FeNi4Zn3 (P4/mmm)

The starting structure is a calculated one from the Alexandria database (agm005945220).

We optimised the atoms and lattice with plane-wave PBEsol in VASP, keeping the symmetry. We then ran r2SCAN (VASP) on the result. For comparison we relaxed it with the machine-learned potential SevenNet-l3i5.

Computing times, on virtual CPUs of a shared AMD EPYC server
Method | k-points | One run
PBEsol (VASP) | 15×15×3 | not given
r2SCAN (VASP) | 15×15×3 | not given
SevenNet-l3i5 | n/a | under 1 s on 1 CPU
PBEsol+DMFT (w2dynamics) | 16×16×4 | 24 min on 8 CPUs
One run is the wall time to compute the 8-atom cell from scratch, at fixed geometry with those k-points, plus any analysis of its bands, orbitals and charges, which differs between methods. DMFT's k-points and times are for primitive cells, which can have fewer atoms, and one run covers its bands and all the iterations of its loop.

The anisotropy is the energy with the spins across an axis, as a mean over such directions, less that with them along it. Here that axis is the crystal's main axis of symmetry. It is the spin-orbit part alone, with no dipolar or shape energy, for a perfectly ordered crystal at 0 K, from the magnetic force theorem on a finer k-mesh than the one listed (in the first method, 25×25×5). In tests on 17 metals, PBEsol gave the measured sign for 16, but came within a factor of two for only 10. Bulk FeNi4Zn3 was computed with parallel spins. At its relaxed geometry under PBEsol, one antiparallel start ends about 60 meV per magnetic atom higher, and no other order was tried.

The crystal is tetragonal (P4/mmm). Its primitive cell in POSCAR format:
FeNi4Zn3
1.0
-2.6014 0 0
0 -2.6014 0
0 0 13.3793
Fe Ni Zn
1 4 3
Direct
0 0 0
0.5 0.5 0.1213
0.5 0.5 0.8787
0.5 0.5 0.3744
0.5 0.5 0.6256
0 0 0.5
0 0 0.2489
0 0 0.7511

Formation energy (eV/atom): PBEsol gives −0.199, SevenNet-l3i5 gives −0.196
Spin moment per atom (μB): PBEsol gives 0.41, r2SCAN gives 0.48
Volume per atom (Å³): PBEsol gives 11.32, SevenNet-l3i5 gives 11.91
Magnetocrystalline anisotropy (positive for an easy axis), in meV/atom: PBEsol gives 0.020

It has no band gap in PBEsol, and the states at the Fermi level are mainly Ni d and Fe d. LDA in the program GPAW has no result, as it didn't converge within the allowed steps. Dynamical mean-field theory (PBEsol+DMFT in w2dynamics; U = 6.6 eV and J = 0.82 eV on Fe d; U = 8.5 eV and J = 0.93 eV on Ni d) describes the paramagnet at 600 K. Such results depend on U and J. The paramagnet is a bad metal, in which d electrons of Fe scatter too strongly to form quasiparticles, so it has no mass enhancement. It has unscreened d moments of up to 2.3 μB.

At 0 K, PBEsol finds no imaginary vibration at the zone centre.